Relaxed structures: NbWMo

In NbWMo, every W atom was replaced by Ti, V or Ta. Each began in the structure of NbWMo, and the atoms and the lattice relaxed within its symmetry.

NbWMo (I4mm), relaxed in PBE (GPAW):
{"group": "I4mm", "cell": {"a": 3.205, "c": 9.664}, "sites": [["Mo", "2a", 0, 0, 0.6636], ["Nb", "2a", 0, 0, 0.3325], ["W", "2a", 0, 0, 0.0039]]}

NbWMo (I4mm), relaxed in RPBE (SIESTA):
{"group": "I4mm", "cell": {"a": 3.225, "c": 9.727}, "sites": [["Mo", "2a", 0, 0, 0.6634], ["Nb", "2a", 0, 0, 0.3325], ["W", "2a", 0, 0, 0.0041]]}

NbTiMo (I4mm), relaxed in PBEsol (our DFT code):
{"group": "I4mm", "cell": {"a": 3.187, "c": 9.585}, "sites": [["Mo", "2a", 0, 0, 0.6678], ["Nb", "2a", 0, 0, 0.3239], ["Ti", "2a", 0, 0, 0.0084]]}

NbTiMo (I4mm), relaxed in PBE (GPAW):
{"group": "I4mm", "cell": {"a": 3.224, "c": 9.693}, "sites": [["Mo", "2a", 0, 0, 0.6684], ["Nb", "2a", 0, 0, 0.3231], ["Ti", "2a", 0, 0, 0.0085]]}

NbTiMo (I4mm), relaxed in r2SCAN (our DFT code):
{"group": "I4mm", "cell": {"a": 3.218, "c": 9.679}, "sites": [["Mo", "2a", 0, 0, 0.6685], ["Nb", "2a", 0, 0, 0.322], ["Ti", "2a", 0, 0, 0.0095]]}

NbTiMo (I4mm), relaxed in RPBE (SIESTA):
{"group": "I4mm", "cell": {"a": 3.251, "c": 9.781}, "sites": [["Mo", "2a", 0, 0, 0.6687], ["Nb", "2a", 0, 0, 0.3228], ["Ti", "2a", 0, 0, 0.0084]]}

NbVMo (I4mm), relaxed in PBE (GPAW):
{"group": "I4mm", "cell": {"a": 3.147, "c": 9.523}, "sites": [["Mo", "2a", 0, 0, 0.6604], ["Nb", "2a", 0, 0, 0.3326], ["V", "2a", 0, 0, 0.007]]}

NbVMo (I4mm), relaxed in r2SCAN (our DFT code):
{"group": "I4mm", "cell": {"a": 3.133, "c": 9.512}, "sites": [["Mo", "2a", 0, 0, 0.6595], ["Nb", "2a", 0, 0, 0.3324], ["V", "2a", 0, 0, 0.0081]]}

NbVMo (I4mm), relaxed in RPBE (SIESTA):
{"group": "I4mm", "cell": {"a": 3.172, "c": 9.595}, "sites": [["Mo", "2a", 0, 0, 0.6605], ["Nb", "2a", 0, 0, 0.3322], ["V", "2a", 0, 0, 0.0073]]}

NbTaMo (I4mm), relaxed in PBEsol (our DFT code):
{"group": "I4mm", "cell": {"a": 3.208, "c": 9.748}, "sites": [["Mo", "2a", 0, 0, 0.667], ["Nb", "2a", 0, 0, 0.3269], ["Ta", "2a", 0, 0, 0.0061]]}

NbTaMo (I4mm), relaxed in PBE (GPAW):
{"group": "I4mm", "cell": {"a": 3.241, "c": 9.856}, "sites": [["Mo", "2a", 0, 0, 0.6672], ["Nb", "2a", 0, 0, 0.3266], ["Ta", "2a", 0, 0, 0.0062]]}

NbTaMo (I4mm), relaxed in r2SCAN (our DFT code):
{"group": "I4mm", "cell": {"a": 3.231, "c": 9.834}, "sites": [["Mo", "2a", 0, 0, 0.6669], ["Nb", "2a", 0, 0, 0.3261], ["Ta", "2a", 0, 0, 0.007]]}

NbTaMo (I4mm), relaxed in RPBE (SIESTA):
{"group": "I4mm", "cell": {"a": 3.262, "c": 9.913}, "sites": [["Mo", "2a", 0, 0, 0.6669], ["Nb", "2a", 0, 0, 0.3268], ["Ta", "2a", 0, 0, 0.0063]]}

NbTaMo (I4mm), held on the lattice of NbWMo, relaxed in PBEsol (our DFT code):
{"group": "I4mm", "cell": {"a": 3.176, "c": 9.576}, "sites": [["Mo", "2a", 0, 0, 0.6671], ["Nb", "2a", 0, 0, 0.3277], ["Ta", "2a", 0, 0, 0.0052]]}

NbTaMo (I4mm), held on the lattice of NbWMo, relaxed in PBE (GPAW):
{"group": "I4mm", "cell": {"a": 3.205, "c": 9.664}, "sites": [["Mo", "2a", 0, 0, 0.6674], ["Nb", "2a", 0, 0, 0.3273], ["Ta", "2a", 0, 0, 0.0053]]}

NbTaMo (I4mm), held on the lattice of NbWMo, relaxed in r2SCAN (our DFT code):
{"group": "I4mm", "cell": {"a": 3.196, "c": 9.647}, "sites": [["Mo", "2a", 0, 0, 0.6671], ["Nb", "2a", 0, 0, 0.3268], ["Ta", "2a", 0, 0, 0.0062]]}

NbTaMo (I4mm), held on the lattice of NbWMo, relaxed in RPBE (SIESTA):
{"group": "I4mm", "cell": {"a": 3.225, "c": 9.727}, "sites": [["Mo", "2a", 0, 0, 0.667], ["Nb", "2a", 0, 0, 0.3274], ["Ta", "2a", 0, 0, 0.0055]]}
